Crystal record: BaAg2Al (R-3m)

This crystal was built from BaAg2Ga (R-3m; itself made from BaCu2Ga by substitution) by replacing Ga by Al.

Method
PBEsol: plane-wave DFT (VASP), gave the structure
PET-OMat-S: machine-learned potential, relaxed for itself

Computing times, on virtual CPUs of a shared server
Method | k-points | One run
PBEsol (VASP) | 10×10×10 | 3.1 min on 1 CPU
PET-OMat-S | n/a | under 1 s on 1 CPU
One run is the wall time to compute the 4-atom cell from scratch, at fixed geometry with those k-points, plus any analysis of its bands, orbitals and charges, which differs between methods.

The density of states is a broadened average over interpolated bands, and can be 20% or more from the value at the Fermi level itself. The Fermi velocity is from interpolated bands, which at times puts it 10 to 20% too low.

Structure
The crystal is trigonal, R-3m (No. 166, hexagonal axes), with a = 4.579 Å, c = 17.214 Å. Its sites are Al 3b (0, 0, 1/2); Ag 6c (0, 0, 0.1941); Ba 3a (0, 0, 0).

Properties
Property | PBEsol | PET-OMat-S
Formation energy (eV/atom) | −0.236 | −0.262
Volume per atom (Å³) | 26.05 | 27.39
Bulk modulus (GPa) | n/a | 40
Density of states at E_F (states/eV per atom) | 0.55 | n/a
Mean Fermi velocity (10⁵ m/s) | 5.8 | n/a

It has no band gap in PBEsol, and the states at the Fermi level are mainly Ag p, Ba d and Ag d.

Stability
At 0 K, PET-OMat-S finds no imaginary vibration in a supercell of 32 atoms.